Trigonal Cs2HfCl3I3 from first principles

Cs2HfCl3I3 was built from Cs2PtCl3I3 (R3m; itself made from Cs2PtI6 by substitution) by replacing Pt by Hf.

PBE: plane-wave DFT (Quantum ESPRESSO), gave the structure
G0W0@PBE: many-body GW (VASP), at the PBE geometry
SevenNet-l3i5: machine-learned potential, relaxed for itself
HSE06@PBE: hybrid DFT (GPAW), at the PBE geometry

Computing times, on virtual CPUs of a shared server
Method | k-points | One run
PBE (Quantum ESPRESSO) | 5×5×5 | 3.3 min on 8 CPUs
HSE06@PBE (GPAW) | 3×3×3 | not given
G0W0@PBE (VASP) | 2×2×2 | not given
SevenNet-l3i5 | n/a | under 1 s on 1 CPU
One run is the wall time to compute the 9-atom cell from scratch, at fixed geometry with those k-points, plus any analysis of its bands, orbitals and charges, which differs between methods.

The G0W0@PBE gap is rough, as its k-mesh is coarse. Spin-orbit coupling is left out of the properties listed below, though the crystal holds I. The formation energy's elemental references include the I2 molecule.

Trigonal, R3m (No. 160, hexagonal axes), with a = 8.291 Å, c = 19.533 Å
Cl 9b (0.1410, 0.2820, 0.0775)
I 9b (0.5045, 0.0091, 0.2529)
Cs 3a (0, 0, 0.7509), 3a (0, 0, 0.2491)
Hf 3a (0, 0, 0.0087)

Property | Method and value
Band gap (eV) | PBE gives 2.68, G0W0@PBE gives 4.98, HSE06@PBE gives 3.85
Formation energy (eV/atom) | PBE gives −1.735, SevenNet-l3i5 gives −1.731
Volume per atom (Å³) | PBE gives 43.07, SevenNet-l3i5 gives 42.74
Harmonic-mean hole mass (m_e) | PBE gives 0.89

In PBE the gap is nearly direct; the valence edge is mainly I p; the conduction edge is mainly Hf d. PBEsol in the program VASP disagrees on the volume per atom, giving 38.28 Å³.

At 0 K, SevenNet-l3i5 finds a vibration that is very soft or unstable.